Relaxed structures: HfTiGe2O8

One point defect at a time was put into HfTiGe2O8: O vacancy (next to 2 Ge and 1 Ti); O vacancy (next to 1 Ge, 1 Hf and 1 Ti); Hf-on-Ge antisite. The perfect cell has 36 atoms. Its lattice was held, and the atoms relaxed.

HfTiGe2O8 (Immm), relaxed in r2SCAN:
{"group": "Immm", "cell": {"a": 5.935, "b": 6.439, "c": 6.551}, "sites": [["Ge", "4f", 0.2481, 0, 0.5], ["Hf", "2a", 0, 0, 0], ["O", "4i", 0, 0, 0.3149], ["O", "4j", 0, 0.5, 0.187], ["O", "8n", 0.2364, 0.2951, 0.5], ["Ti", "2b", 0, 0.5, 0.5]]}

A neutral O vacancy (next to 2 Ge and 1 Ti) in HfTiGe2O8 (Immm), 36-atom cell, relaxed in r2SCAN:
35
Lattice="6.4385 0 0 0 -6.5508 0 -3.2193 -3.2754 -8.9031" pbc="T T T"
Ti 0 -6.541 -8.899
O 3.219 -5.439 -8.858
Hf -3.219 -3.415 -8.902
O 3.219 -7.876 -8.776
O -1.313 -6.524 -7.526
O 1.314 -6.524 -7.526
Ge 0 -3.238 -7.46
O -1.888 -3.318 -7.392
O 1.888 -3.318 -7.392
Ge 3.219 -6.599 -7.35
O 0 -8.47 -6.15
O 3.219 -7.798 -5.919
Hf 0 -6.386 -5.937
O 3.219 -5.362 -5.926
O 0 -4.366 -5.945
Ti 3.219 -3.289 -5.936
O 1.953 -3.301 -4.567
O 4.486 -3.301 -4.567
Ge 0 -2.886 -4.539
Ge 3.219 -6.571 -4.431
O -1.311 -6.541 -4.374
O 1.311 -6.541 -4.374
Ti 0 -6.3 -2.954
O 3.219 -5.369 -2.957
Hf 3.219 -3.313 -3.004
O 3.219 -1.244 -2.999
O 0 -4.529 -2.75
O 1.305 -6.664 -1.6
O 5.134 -6.664 -1.6
Ge 3.219 -6.6 -1.52
O 1.85 -3.247 -1.438
O 4.588 -3.247 -1.438
Ge 0 -3.474 -1.267
O 3.219 -5.33 -0.088
O 3.219 -1.245 -0.042

A neutral O vacancy (next to 2 Ge and 1 Ti) in HfTiGe2O8 (Immm), 36-atom cell, relaxed in PBE:
35
Lattice="6.5272 0 0 0 -6.6331 0 -3.2636 -3.3165 -8.9796" pbc="T T T"
Ti 0 -6.617 -8.971
Hf 3.264 -3.46 -8.972
O 3.264 -5.506 -8.933
O 3.264 -7.98 -8.843
O -1.319 -6.603 -7.596
O 1.319 -6.603 -7.596
O -1.926 -3.365 -7.456
O 1.926 -3.365 -7.456
Ge 0 -3.283 -7.531
Ge 3.264 -6.681 -7.406
O 0 -8.576 -6.217
O 3.264 -7.899 -5.967
Hf 0 -6.48 -5.984
O 3.264 -5.43 -5.973
O 0 -4.437 -6.011
Ti 3.264 -3.328 -5.981
O 1.996 -3.341 -4.605
O 4.531 -3.341 -4.605
Ge 0 -2.943 -4.59
Ge 3.264 -6.652 -4.467
O -1.314 -6.629 -4.406
O 1.314 -6.629 -4.406
Ti 0 -6.354 -2.97
O 3.264 -5.429 -2.986
Hf 3.264 -3.352 -3.026
O 3.264 -1.259 -3.02
O 0 -4.57 -2.781
O 1.308 -6.737 -1.616
O 5.22 -6.737 -1.616
Ge 3.264 -6.675 -1.532
O 1.884 -3.29 -1.451
O 4.644 -3.29 -1.451
Ge 0 -3.524 -1.268
O 3.264 -5.395 -0.092
O 3.264 -1.263 -0.051

A neutral O vacancy (next to 1 Ge, 1 Hf and 1 Ti) in HfTiGe2O8 (Immm), 36-atom cell, relaxed in r2SCAN:
35
Lattice="6.4385 0 0 0 -6.5508 0 -3.2193 -3.2754 -8.9031" pbc="T T T"
Hf 3.125 -3.275 -8.862
O -1.322 -6.551 -7.497
O 1.312 -6.551 -7.516
Ge 3.227 -6.551 -7.415
O -1.93 -3.275 -7.368
Ge -0.06 -3.275 -7.416
O 1.842 -3.275 -7.312
O 3.225 -7.794 -5.97
Hf 0.083 -6.551 -5.985
O 3.225 -5.308 -5.97
O -0.058 -8.605 -5.921
O -0.058 -4.497 -5.921
Ti 3.198 -3.275 -5.925
Ge 3.85 -6.551 -4.45
Ge -0.023 -3.275 -4.458
O 1.862 -3.275 -4.537
O 4.512 -3.275 -4.528
O 1.125 -6.551 -4.337
O 3.262 -5.341 -2.98
O -0.041 -4.508 -2.967
Hf 3.177 -3.275 -2.979
O -0.041 -2.043 -2.967
O 3.262 -1.21 -2.98
Ti 0.146 -6.551 -2.88
O 5.122 -6.551 -1.58
O 1.341 -6.551 -1.506
Ge 3.254 -6.551 -1.52
Ge -0.057 -3.275 -1.466
O 1.858 -3.275 -1.414
O 4.499 -3.275 -1.402
O 3.217 -5.323 -0.004
O 6.413 -4.488 -0.005
Ti 3.169 -3.275 -0.026
O 6.413 -2.063 -0.005
O 3.217 -1.228 -0.004

A neutral O vacancy (next to 1 Ge, 1 Hf and 1 Ti) in HfTiGe2O8 (Immm), 36-atom cell, relaxed in PBE:
35
Lattice="6.5272 0 0 0 -6.6331 0 -3.2636 -3.3165 -8.9796" pbc="T T T"
Hf 3.163 -3.317 -8.93
O -1.328 -6.633 -7.565
O 1.321 -6.633 -7.585
Ge 3.276 -6.633 -7.478
Ge -0.066 -3.317 -7.483
O -1.968 -3.317 -7.435
O 1.878 -3.317 -7.371
Hf 0.091 -6.633 -6.055
O -0.059 -8.708 -5.971
O 3.269 -7.898 -6.031
O 3.269 -5.368 -6.031
O -0.059 -4.558 -5.971
Ti 3.242 -3.317 -5.976
O 1.901 -3.317 -4.576
O 4.563 -3.317 -4.569
Ge 3.913 -6.633 -4.493
Ge -0.02 -3.317 -4.495
O 1.103 -6.633 -4.374
O 3.305 -5.401 -2.992
O -0.042 -4.566 -2.992
Hf 3.223 -3.317 -3.006
O -0.042 -2.067 -2.992
O 3.305 -1.232 -2.992
Ti 0.156 -6.633 -2.887
O 5.208 -6.633 -1.597
O 1.348 -6.633 -1.513
Ge 3.306 -6.633 -1.532
Ge -0.061 -3.317 -1.479
O 1.898 -3.317 -1.424
O 4.549 -3.317 -1.41
O 3.264 -5.389 -0.002
O 6.501 -4.548 -0.009
Ti 3.21 -3.317 -0.036
O 6.501 -2.085 -0.009
O 3.264 -1.244 -0.002

A neutral Hf-on-Ge antisite in HfTiGe2O8 (Immm), 36-atom cell, relaxed in r2SCAN:
36
Lattice="6.4385 0 0 0 -6.5508 0 -3.2193 -3.2754 -8.9031" pbc="T T T"
O 0 -8.599 -8.856
O 0 -4.503 -8.856
Hf 3.219 -3.275 -8.893
O -1.324 -6.551 -7.515
O 1.324 -6.551 -7.515
Ge 3.219 -6.551 -7.523
Ge 0 -3.275 -7.386
O -1.886 -3.275 -7.349
O 1.886 -3.275 -7.349
O 3.219 -7.829 -6.102
O 3.219 -5.273 -6.102
Hf 0 -6.551 -5.968
Ti 3.219 -3.275 -5.973
O 0 -8.612 -5.919
O 0 -4.489 -5.919
Hf 3.219 -6.551 -4.458
Ge 0 -3.275 -4.461
O 1.909 -3.275 -4.532
O 4.53 -3.275 -4.532
O -1.23 -6.551 -4.358
O 1.23 -6.551 -4.358
O 0 -4.499 -2.976
Hf 3.219 -3.275 -2.953
O 0 -2.052 -2.976
Ti 0 -6.551 -2.93
O 3.219 -5.299 -2.803
O 3.219 -1.252 -2.803
O 1.32 -6.551 -1.54
O 5.119 -6.551 -1.54
Ge 0 -3.275 -1.502
Ge 3.219 -6.551 -1.408
O 1.894 -3.275 -1.39
O 4.544 -3.275 -1.39
O 0 -4.492 -0.053
O 0 -2.059 -0.053
Ti 3.219 -3.275 -0.016

A neutral Hf-on-Ge antisite in HfTiGe2O8 (Immm), 36-atom cell, relaxed in PBE:
36
Lattice="6.5272 0 0 0 -6.6331 0 -3.2636 -3.3165 -8.9796" pbc="T T T"
Hf 3.264 -3.317 -8.973
O 0 -8.706 -8.934
O 0 -4.56 -8.934
O -1.33 -6.633 -7.576
O 1.33 -6.633 -7.576
Ge 3.264 -6.633 -7.581
Ge 0 -3.317 -7.452
O -1.926 -3.317 -7.412
O 1.926 -3.317 -7.412
O 3.264 -7.925 -6.142
O 3.264 -5.341 -6.142
O 0 -8.717 -5.972
Hf 0 -6.633 -6.015
O 0 -4.549 -5.972
Ti 3.264 -3.317 -6.025
O 1.946 -3.317 -4.572
O 4.581 -3.317 -4.572
Hf 3.264 -6.633 -4.497
Ge 0 -3.317 -4.499
O -1.248 -6.633 -4.396
O 1.248 -6.633 -4.396
Ti 0 -6.633 -2.959
O 0 -4.558 -3.001
Hf 3.264 -3.317 -2.978
O 0 -2.075 -3.001
O 3.264 -5.363 -2.836
O 3.264 -1.27 -2.836
O 1.325 -6.633 -1.56
O 5.203 -6.633 -1.56
Ge 0 -3.317 -1.514
Ge 3.264 -6.633 -1.424
O 1.933 -3.317 -1.398
O 4.594 -3.317 -1.398
O 0 -4.551 -0.051
O 0 -2.082 -0.051
Ti 3.264 -3.317 -0.015
